Relaxed structures: GaAlSeS

A second layer was laid on a sheet of GaAlSeS, in different stackings. The atoms and the in-plane lattice relaxed, and the threefold axis kept the layers from sliding.

A sheet of GaAlSeS, relaxed in HSE06+D3 (VASP):
4
Lattice="3.6648 0 0 -1.8324 3.1738 0 0 0 17.709" pbc="T T F"
Se 1.832 1.058 6.523
Ga 0 0 7.73
Al 0 0 10.22
S 0 2.116 11.21

A sheet of GaAlSeS, relaxed in rVV10 (our DFT code):
4
Lattice="3.7312 0 0 -1.8656 3.2313 0 0 0 17.709" pbc="T T F"
Se 1.866 1.077 6.497
Ga 0 0 7.731
Al 0 0 10.234
S 0 2.154 11.221

A sheet of GaAlSeS, relaxed in r2SCAN+D3(BJ) (our DFT code):
4
Lattice="3.6676 0 0 -1.8338 3.1762 0 0 0 17.709" pbc="T T F"
Se 1.834 1.059 6.533
Ga 0 0 7.736
Al 0 0 10.213
S 0 2.117 11.201

A sheet of GaAlSeS, relaxed in PBEsol+D3(BJ) (GPAW):
4
Lattice="3.6297 0 0 -1.8148 3.1434 0 0 0 17.709" pbc="T T F"
Se 1.815 1.048 6.492
Ga 0 0 7.735
Al 0 0 10.215
S 0 2.096 11.241

A sheet of GaAlSeS, relaxed in LDA (CP2K):
4
Lattice="3.6255 0 0 -1.8128 3.1398 0 0 0 17.709" pbc="T T F"
Se 1.813 1.047 6.531
Ga 0 0 7.748
Al 0 0 10.198
S 0 2.093 11.206

A sheet of GaAlSeS, two layers, parallel, Se over S, relaxed in HSE06+D3 (VASP):
8
Lattice="3.6622 0 0 -1.8311 3.1716 0 0 0 26.1489" pbc="T T F"
Se 1.831 1.057 6.426
Ga 0 0 7.632
Al 0 0 10.123
S 0 2.114 11.112
Se 0 2.114 15.051
Ga 1.831 1.057 16.258
Al 1.831 1.057 18.748
S 0 0 19.739

A sheet of GaAlSeS, two layers, parallel, Se over S, relaxed in rVV10 (our DFT code):
8
Lattice="3.7303 0 0 -1.8652 3.2306 0 0 0 26.1489" pbc="T T F"
Se 1.865 1.077 6.472
Ga 0 0 7.706
Al 0 0 10.209
S 0 2.154 11.197
Se 0 2.154 14.95
Ga 1.865 1.077 16.187
Al 1.865 1.077 18.69
S 0 0 19.678

A sheet of GaAlSeS, two layers, parallel, Se over S, relaxed in r2SCAN+D3(BJ) (our DFT code):
8
Lattice="3.6657 0 0 -1.8329 3.1746 0 0 0 26.1489" pbc="T T F"
Se 1.833 1.058 6.48
Ga 0 0 7.684
Al 0 0 10.16
S 0 2.116 11.147
Se 0 2.116 15.016
Ga 1.833 1.058 16.22
Al 1.833 1.058 18.696
S 0 0 19.685

A sheet of GaAlSeS, two layers, parallel, Se over S, relaxed in PBEsol+D3(BJ) (GPAW):
8
Lattice="3.6256 0 0 -1.8128 3.1399 0 0 0 26.1489" pbc="T T F"
Se 1.813 1.047 6.544
Ga 0 0 7.788
Al 0 0 10.266
S 0 2.093 11.291
Se 0 2.093 14.87
Ga 1.813 1.047 16.115
Al 1.813 1.047 18.594
S 0 0 19.622

A sheet of GaAlSeS, two layers, parallel, Se over S, relaxed in LDA (CP2K):
8
Lattice="3.6259 0 0 -1.8129 3.1401 0 0 0 26.1489" pbc="T T F"
Se 1.813 1.047 6.534
Ga 0 0 7.751
Al 0 0 10.201
S 0 2.093 11.21
Se 0 2.093 14.957
Ga 1.813 1.047 16.176
Al 1.813 1.047 18.626
S 0 0 19.634

A sheet of GaAlSeS, two layers, parallel, Se over Se, relaxed in HSE06+D3 (VASP):
8
Lattice="3.6653 0 0 -1.8326 3.1742 0 0 0 25.4489" pbc="T T F"
Se 1.833 1.058 6.307
Ga 0 0 7.512
Al 0 0 10.003
S 0 2.116 10.989
Se 1.833 1.058 14.474
Ga 0 0 15.677
Al 0 0 18.169
S 0 2.116 19.158

A sheet of GaAlSeS, two layers, parallel, Se over Se, relaxed in rVV10 (our DFT code):
8
Lattice="3.7359 0 0 -1.8679 3.2354 0 0 0 25.4489" pbc="T T F"
Se 1.868 1.078 6.408
Ga 0 0 7.641
Al 0 0 10.144
S 0 2.157 11.129
Se 1.868 1.078 14.32
Ga 0 0 15.552
Al 0 0 18.055
S 0 2.157 19.04

A sheet of GaAlSeS, two layers, parallel, Se over Se, relaxed in r2SCAN+D3(BJ) (our DFT code):
8
Lattice="3.6684 0 0 -1.8342 3.1769 0 0 0 25.4489" pbc="T T F"
Se 1.834 1.059 6.416
Ga 0 0 7.618
Al 0 0 10.093
S 0 2.118 11.078
Se 1.834 1.059 14.385
Ga 0 0 15.586
Al 0 0 18.062
S 0 2.118 19.05

A sheet of GaAlSeS, two layers, parallel, Se over Se, relaxed in PBEsol+D3(BJ) (GPAW):
8
Lattice="3.6312 0 0 -1.8156 3.1447 0 0 0 25.4489" pbc="T T F"
Se 1.816 1.048 6.508
Ga 0 0 7.75
Al 0 0 10.227
S 0 2.096 11.247
Se 1.816 1.048 14.215
Ga 0 0 15.453
Al 0 0 17.932
S 0 2.096 18.957

A sheet of GaAlSeS, two layers, parallel, Se over Se, relaxed in LDA (CP2K):
8
Lattice="3.6312 0 0 -1.8156 3.1447 0 0 0 25.4489" pbc="T T F"
Se 1.816 1.048 6.507
Ga 0 0 7.722
Al 0 0 10.172
S 0 2.096 11.178
Se 1.816 1.048 14.29
Ga 0 0 15.504
Al 0 0 17.955
S 0 2.096 18.96

A sheet of GaAlSeS, two layers, turned 180°, Se over S, relaxed in HSE06+D3 (VASP):
8
Lattice="3.6633 0 0 -1.8316 3.1725 0 0 0 26.1489" pbc="T T F"
Se 1.832 1.057 6.432
Ga 0 0 7.638
Al 0 0 10.129
S 0 2.115 11.118
Se 0 2.115 15.045
Ga 0 0 16.251
Al 0 0 18.742
S 1.832 1.057 19.732

A sheet of GaAlSeS, two layers, turned 180°, Se over S, relaxed in rVV10 (our DFT code):
8
Lattice="3.7304 0 0 -1.8652 3.2306 0 0 0 26.1489" pbc="T T F"
Se 1.865 1.077 6.467
Ga 0 0 7.702
Al 0 0 10.204
S 0 2.154 11.192
Se 0 2.154 14.954
Ga 0 0 16.192
Al 0 0 18.695
S 1.865 1.077 19.683

A sheet of GaAlSeS, two layers, turned 180°, Se over S, relaxed in r2SCAN+D3(BJ) (our DFT code):
8
Lattice="3.6657 0 0 -1.8329 3.1746 0 0 0 26.1489" pbc="T T F"
Se 1.833 1.058 6.476
Ga 0 0 7.679
Al 0 0 10.155
S 0 2.116 11.142
Se 0 2.116 15.021
Ga 0 0 16.225
Al 0 0 18.701
S 1.833 1.058 19.69

A sheet of GaAlSeS, two layers, turned 180°, Se over S, relaxed in PBEsol+D3(BJ) (GPAW):
8
Lattice="3.6244 0 0 -1.8122 3.1389 0 0 0 26.1489" pbc="T T F"
Se 1.812 1.046 6.531
Ga 0 0 7.776
Al 0 0 10.254
S 0 2.093 11.279
Se 0 2.093 14.881
Ga 0 0 16.127
Al 0 0 18.606
S 1.812 1.046 19.634

A sheet of GaAlSeS, two layers, turned 180°, Se over S, relaxed in LDA (CP2K):
8
Lattice="3.6256 0 0 -1.8128 3.1399 0 0 0 26.1489" pbc="T T F"
Se 1.813 1.047 6.519
Ga 0 0 7.735
Al 0 0 10.185
S 0 2.093 11.195
Se 0 2.093 14.972
Ga 0 0 16.191
Al 0 0 18.641
S 1.813 1.047 19.65

A sheet of GaAlSeS, two layers, turned 180°, Se over Se, relaxed in HSE06+D3 (VASP):
8
Lattice="3.6657 0 0 -1.8329 3.1746 0 0 0 25.4489" pbc="T T F"
Se 1.833 1.058 6.354
Ga 0 0 7.559
Al 0 0 10.049
S 0 2.116 11.034
Se 1.833 1.058 14.429
Ga 0 2.116 15.631
Al 0 2.116 18.122
S 0 0 19.11

A sheet of GaAlSeS, two layers, turned 180°, Se over Se, relaxed in rVV10 (our DFT code):
8
Lattice="3.7345 0 0 -1.8672 3.2342 0 0 0 25.4489" pbc="T T F"
Se 1.867 1.078 6.41
Ga 0 0 7.643
Al 0 0 10.145
S 0 2.156 11.131
Se 1.867 1.078 14.317
Ga 0 2.156 15.55
Al 0 2.156 18.053
S 0 0 19.039

A sheet of GaAlSeS, two layers, turned 180°, Se over Se, relaxed in r2SCAN+D3(BJ) (our DFT code):
8
Lattice="3.6677 0 0 -1.8339 3.1764 0 0 0 25.4489" pbc="T T F"
Se 1.834 1.059 6.43
Ga 0 0 7.633
Al 0 0 10.108
S 0 2.118 11.093
Se 1.834 1.059 14.37
Ga 0 2.118 15.572
Al 0 2.118 18.047
S 0 0 19.035

A sheet of GaAlSeS, two layers, turned 180°, Se over Se, relaxed in PBEsol+D3(BJ) (GPAW):
8
Lattice="3.629 0 0 -1.8145 3.1428 0 0 0 25.4489" pbc="T T F"
Se 1.814 1.048 6.52
Ga 0 0 7.763
Al 0 0 10.241
S 0 2.095 11.262
Se 1.814 1.048 14.2
Ga 0 2.095 15.44
Al 0 2.095 17.918
S 0 0 18.944

A sheet of GaAlSeS, two layers, turned 180°, Se over Se, relaxed in LDA (CP2K):
8
Lattice="3.6299 0 0 -1.8149 3.1436 0 0 0 25.4489" pbc="T T F"
Se 1.815 1.048 6.514
Ga 0 0 7.729
Al 0 0 10.181
S 0 2.096 11.189
Se 1.815 1.048 14.28
Ga 0 2.096 15.496
Al 0 2.096 17.946
S 0 0 18.952
